Relaxed structures: Ta3NbC4

The Nb and Ta atoms of Ta3NbC4 were arranged in different patterns on the sites that they share. All patterns used one cell of 16 atoms with 8 of these sites, and the atoms and the lattice relaxed.

Ta3NbC4 (Fmmm), relaxed in PBEsol (Quantum ESPRESSO):
{"group": "Fmmm", "cell": {"a": 6.274, "b": 6.279, "c": 8.9}, "sites": [["C", "8e", 0.25, 0.25, 0], ["C", "8i", 0, 0, 0.2517], ["Nb", "4a", 0, 0, 0], ["Ta", "4b", 0, 0, 0.5], ["Ta", "8f", 0.25, 0.25, 0.25]]}

Ta3NbC4 (Fmmm), relaxed in AM05 (VASP):
{"group": "Fmmm", "cell": {"a": 6.272, "b": 6.28, "c": 8.902}, "sites": [["C", "8e", 0.25, 0.25, 0], ["C", "8i", 0, 0, 0.2523], ["Nb", "4a", 0, 0, 0], ["Ta", "4b", 0, 0, 0.5], ["Ta", "8f", 0.25, 0.25, 0.25]]}

Ta3NbC4 (Pmmm), relaxed in PBEsol (Quantum ESPRESSO):
{"group": "Pmmm", "cell": {"a": 3.139, "b": 4.45, "c": 6.276}, "sites": [["C", "1e", 0, 0.5, 0], ["C", "1g", 0, 0.5, 0.5], ["C", "2s", 0.5, 0, 0.2528], ["Nb", "1a", 0, 0, 0], ["Ta", "1c", 0, 0, 0.5], ["Ta", "2t", 0.5, 0.5, 0.2483]]}

Ta3NbC4 (P2/c), relaxed in AM05 (VASP):
{"group": "P2/c", "cell": {"a": 5.447, "b": 6.275, "c": 5.445, "beta": 109.59}, "sites": [["C", "4g", 0.2518, 0.3769, 0.5021], ["C", "4g", 0.2541, 0.127, 0.9998], ["Nb", "2e", 0, 0.1242, 0.25], ["Ta", "2e", 0, 0.3744, 0.75], ["Ta", "2f", 0.5, 0.1243, 0.75], ["Ta", "2f", 0.5, 0.3743, 0.25]]}
